Relaxed structures: LiNbO3

In LiNbO3, every Li atom was replaced by Na, K or Ag. Each began in the structure of LiNbO3, and the atoms and the lattice relaxed within its symmetry.

AgNbO3 (R3c), relaxed in PBE (Quantum ESPRESSO):
{"group": "R3c", "cell": {"a": 5.576, "c": 14.025}, "sites": [["Ag", "6a", 0, 0, 0.2391], ["Nb", "6a", 0, 0, 0.4829], ["O", "18b", 0.1029, 0.3334, 0.0827]]}
